Relaxed structures: PdS

In PdS, one S atom in 16 was replaced by As or Se. All runs used one cell of 32 atoms, in which the atoms and the lattice relaxed.

As substituting for S in PdS (P42/m), 1 in 16, spin-polarized, relaxed in PBEsol (VASP):
32
Lattice="-6.3467 6.3779 -0.0801 -6.4285 -6.4594 0.0092 6.4243 -0.0053 6.6647" pbc="T T T"
Pd -9.435 -1.737 -0.021
Pd -2.972 -1.659 -0.004
Pd -3.372 1.727 -0.006
Pd -6.251 3.142 -0.015
S -5.202 -4.493 1.477
S -7.658 -2.011 1.503
S -5.124 1.912 1.522
S -1.256 -1.989 1.551
Pd -6.412 -0.023 1.602
S -4.421 -1.214 1.744
Pd -0.01 -0.016 1.697
S -8.393 1.191 1.744
S -1.949 1.249 1.813
S -4.401 5.125 1.788
Pd -4.7 -3.039 3.204
Pd -1.704 -3.437 3.329
Pd -3.168 -0.03 3.294
Pd -1.59 3.001 3.311
Pd -4.689 3.34 3.291
Pd 3.18 0.017 3.366
S -4.389 -1.322 4.79
S -1.914 1.212 4.797
S -1.977 -5.194 4.859
S 2.006 -1.289 4.882
Pd -6.355 -0.083 4.931
As 1.362 1.852 4.917
Pd -0.003 -0.093 4.954
S -1.271 -2.057 5.138
S -5.108 1.89 5.064
S -1.099 4.374 5.121
Pd -0.018 -3.268 6.645
Pd -3.355 1.576 6.586

Se substituting for S in PdS (P42/m), 1 in 16, relaxed in PBEsol (VASP):
32
Lattice="-6.4204 6.4428 0.0008 -6.4037 -6.4261 0.0032 6.41 -0.0096 6.5958" pbc="T T T"
Pd -3.341 1.659 0.037
Pd -6.446 3.264 0.043
S -5.15 -4.441 1.488
S -7.655 -1.97 1.505
S -1.272 -1.945 1.543
S -5.168 1.992 1.497
Pd -6.421 0.02 1.633
Pd 0.013 0.006 1.685
S -4.441 -1.186 1.765
S -8.392 1.25 1.795
S -1.933 1.263 1.832
S -4.452 5.179 1.798
Pd -4.732 -2.966 3.229
Pd -1.674 -3.424 3.304
Pd -3.202 0.025 3.3
Pd -1.639 3.033 3.319
Pd -4.76 3.4 3.3
Pd -3.216 6.421 3.298
S -1.957 -5.203 4.806
S 1.963 -1.274 4.796
S -4.441 -1.236 4.788
S -1.964 1.241 4.811
Pd -0.038 -0.074 4.928
Pd -6.409 0.006 4.946
S -1.278 -2.024 5.1
S -5.172 1.977 5.093
Se 1.249 1.968 5.066
S -1.254 4.471 5.109
Pd -0.007 -3.233 6.593
Pd -3.031 -1.677 6.598
Pd 3.391 -1.637 6.594
Pd -3.397 1.655 6.593
